Relaxed structures: Cr2Rh9Co

In Cr2Rh9Co, one Co atom in 4 was replaced by Mn or Ni. All runs used one cell of 48 atoms, in which the atoms and the lattice relaxed.

Cr2Rh9Co (P4/mmm), spin-polarized, relaxed in PBEsol:
{"group": "P4/mmm", "cell": {"a": 3.727, "c": 11.207}, "sites": [["Co", "1a", 0, 0, 0], ["Cr", "2g", 0, 0, 0.3303], ["Rh", "1c", 0.5, 0.5, 0], ["Rh", "2e", 0, 0.5, 0.5], ["Rh", "2h", 0.5, 0.5, 0.3341], ["Rh", "4i", 0, 0.5, 0.1676]]}

Cr2Rh9Co (P4/mmm), spin-polarized, relaxed in r2SCAN (second run):
{"group": "P4/mmm", "cell": {"a": 3.773, "c": 11.311}, "sites": [["Co", "1a", 0, 0, 0], ["Cr", "2g", 0, 0, 0.332], ["Rh", "1c", 0.5, 0.5, 0], ["Rh", "2e", 0, 0.5, 0.5], ["Rh", "2h", 0.5, 0.5, 0.3337], ["Rh", "4i", 0, 0.5, 0.1655]]}

Mn substituting for Co in Cr2Rh9Co (P4/mmm), 1 in 4, spin-polarized, relaxed in r2SCAN:
{"group": "I4/mmm", "cell": {"a": 7.551, "c": 22.648}, "sites": [["Co", "2b", 0, 0, 0.5], ["Co", "4c", 0, 0.5, 0], ["Cr", "4e", 0, 0, 0.166], ["Cr", "4e", 0, 0, 0.3336], ["Cr", "8g", 0, 0.5, 0.1655], ["Mn", "2a", 0, 0, 0], ["Rh", "8h", 0.2477, 0.2477, 0.5], ["Rh", "16m", 0.25, 0.25, 0.333], ["Rh", "16n", 0, 0.2499, 0.25], ["Rh", "16n", 0, 0.25, 0.4167], ["Rh", "16n", 0, 0.2518, 0.0834]]}

Mn substituting for Co in Cr2Rh9Co (P4/mmm), 1 in 4, spin-polarized, relaxed in PBEsol:
{"group": "I4/mmm", "cell": {"a": 7.462, "c": 22.423}, "sites": [["Co", "2b", 0, 0, 0.5], ["Co", "4c", 0, 0.5, 0], ["Cr", "4e", 0, 0, 0.1649], ["Cr", "4e", 0, 0, 0.3349], ["Cr", "8g", 0, 0.5, 0.1655], ["Mn", "2a", 0, 0, 0], ["Rh", "8h", 0.2495, 0.2495, 0.5], ["Rh", "16m", 0.2498, 0.2498, 0.3329], ["Rh", "16n", 0, 0.2494, 0.4161], ["Rh", "16n", 0, 0.2497, 0.25], ["Rh", "16n", 0, 0.2515, 0.0841]]}

Ni substituting for Co in Cr2Rh9Co (P4/mmm), 1 in 4, spin-polarized, relaxed in r2SCAN (doubtful):
{"group": "I4/mmm", "cell": {"a": 7.535, "c": 22.649}, "sites": [["Co", "2b", 0, 0, 0.5], ["Co", "4c", 0, 0.5, 0], ["Cr", "4e", 0, 0, 0.1661], ["Cr", "4e", 0, 0, 0.3339], ["Cr", "8g", 0, 0.5, 0.1649], ["Ni", "2a", 0, 0, 0], ["Rh", "8h", 0.2487, 0.2487, 0], ["Rh", "16m", 0.2497, 0.2497, 0.1668], ["Rh", "16n", 0, 0.2497, 0.2501], ["Rh", "16n", 0, 0.2497, 0.0831], ["Rh", "16n", 0, 0.2501, 0.4169]]}

Ni substituting for Co in Cr2Rh9Co (P4/mmm), 1 in 4, spin-polarized, relaxed in PBEsol:
{"group": "I4/mmm", "cell": {"a": 7.454, "c": 22.405}, "sites": [["Co", "2b", 0, 0, 0.5], ["Co", "4c", 0, 0.5, 0], ["Cr", "4e", 0, 0, 0.1652], ["Cr", "4e", 0, 0, 0.3343], ["Cr", "8g", 0, 0.5, 0.1643], ["Ni", "2a", 0, 0, 0], ["Rh", "8h", 0.2499, 0.2499, 0], ["Rh", "16m", 0.2499, 0.2499, 0.1671], ["Rh", "16n", 0, 0.2496, 0.4161], ["Rh", "16n", 0, 0.2497, 0.2501], ["Rh", "16n", 0, 0.2509, 0.0843]]}
